Relaxed structures: Sc3Zr3MnAs2

One point defect at a time was put into Sc3Zr3MnAs2: Mn-on-Sc antisite; Mn-on-As antisite; Zr interstitial. The perfect cell has 27 atoms. Its lattice was held, and the atoms relaxed.

Sc3Zr3MnAs2 (P31m), relaxed in PBEsol:
{"group": "P31m", "cell": {"a": 7.393, "c": 3.625}, "sites": [["As", "2b", "1/3", "2/3", 0.5002], ["Mn", "1a", 0, 0, 0.9994], ["Sc", "3c", 0, 0.4077, 0], ["Zr", "3c", 0, 0.7536, 0.5]]}

A neutral Mn-on-Sc antisite in Sc3Zr3MnAs2 (P31m), 27-atom cell, spin-polarized, relaxed in PBEsol:
27
Lattice="3.6964 -6.4024 -3.625 -7.3929 0 -3.625 3.6964 6.4024 -3.625" pbc="T T T"
Mn -0.071 0.123 -10.777
Zr -0.893 -1.62 -9.13
Zr 1.849 -0.037 -9.13
Zr -0.975 1.688 -8.921
Sc 1.52 -2.632 -7.307
Mn 0.011 -0.019 -7.346
Sc -2.201 -3.782 -7.249
Sc -3.058 -0.052 -7.248
Sc 4.375 0.015 -7.249
Sc 1.574 2.622 -7.248
Mn -2.268 3.929 -7.16
Zr -0.929 1.609 -5.577
As 0.014 -4.262 -5.455
As 3.684 -2.144 -5.455
Zr -0.878 -1.557 -5.471
Zr 1.787 -0.018 -5.471
As -3.64 -2.121 -5.433
As -3.712 2.087 -5.446
As 3.657 2.092 -5.433
As 0.048 4.258 -5.446
Zr -5.583 -0.062 -5.336
Zr 2.845 4.804 -5.336
Sc 1.514 -2.623 -3.621
Sc -2.949 0.009 -3.633
Mn 0.005 -0.008 -3.608
Sc 1.467 2.559 -3.633
Zr -0.892 1.545 -1.82

A neutral Mn-on-As antisite in Sc3Zr3MnAs2 (P31m), 27-atom cell, spin-polarized, relaxed in PBEsol:
{"group": "R3", "cell": {"a": 12.805, "c": 10.875}, "sites": [["As", "3a", 0, 0, 0.4995], ["As", "3a", 0, 0, 0.8347], ["As", "9b", 0.0022, 0.6673, 0.4998], ["Mn", "3a", 0, 0, 0.1666], ["Mn", "9b", 0.0001, 0.3364, 0.6666], ["Sc", "9b", 0.0609, 0.8616, 0.9984], ["Sc", "9b", 0.0609, 0.8627, 0.3364], ["Sc", "9b", 0.0617, 0.8632, 0.6653], ["Zr", "9b", 0.1603, 0.4143, 0.4954], ["Zr", "9b", 0.1632, 0.4145, 0.1701], ["Zr", "9b", 0.1706, 0.4222, 0.8344]]}

A neutral Zr interstitial in Sc3Zr3MnAs2 (P31m), 27-atom cell, relaxed in PBEsol:
28
Lattice="3.6964 -6.4024 -3.625 -7.3929 0 -3.625 3.6964 6.4024 -3.625" pbc="T T T"
Zr 1.99 -0.124 -9.316
Zr -0.736 -1.487 -9.04
Zr -0.828 1.63 -8.987
Mn -3.663 -6.314 -7.269
Sc 1.629 -2.666 -7.253
Sc -2.021 -3.758 -7.182
Mn 0.419 -0.118 -7.202
Sc 4.265 0.045 -7.155
Sc -2.368 3.683 -7.235
Sc -2.835 -0.035 -7.115
Sc 1.689 2.065 -7.078
As 4.058 -2.076 -5.529
Zr -0.702 -1.504 -5.527
Zr -0.803 1.487 -5.528
As -0.053 -4.267 -5.356
Zr -5.491 -0.102 -5.352
As -3.693 2.174 -5.431
As -0.027 4.109 -5.351
Zr 2.568 5.026 -5.273
As 3.647 1.841 -5.183
Zr 2.718 -4.433 -5.008
Zr 1.87 -0.366 -4.941
Zr -3.159 -2.052 -4.358
Sc -2.761 0.515 -3.543
Sc 1.48 2.494 -3.538
Sc 0.611 -2.771 -3.302
Mn -0.109 0.302 -3.28
As 3.056 -2.298 -3.038
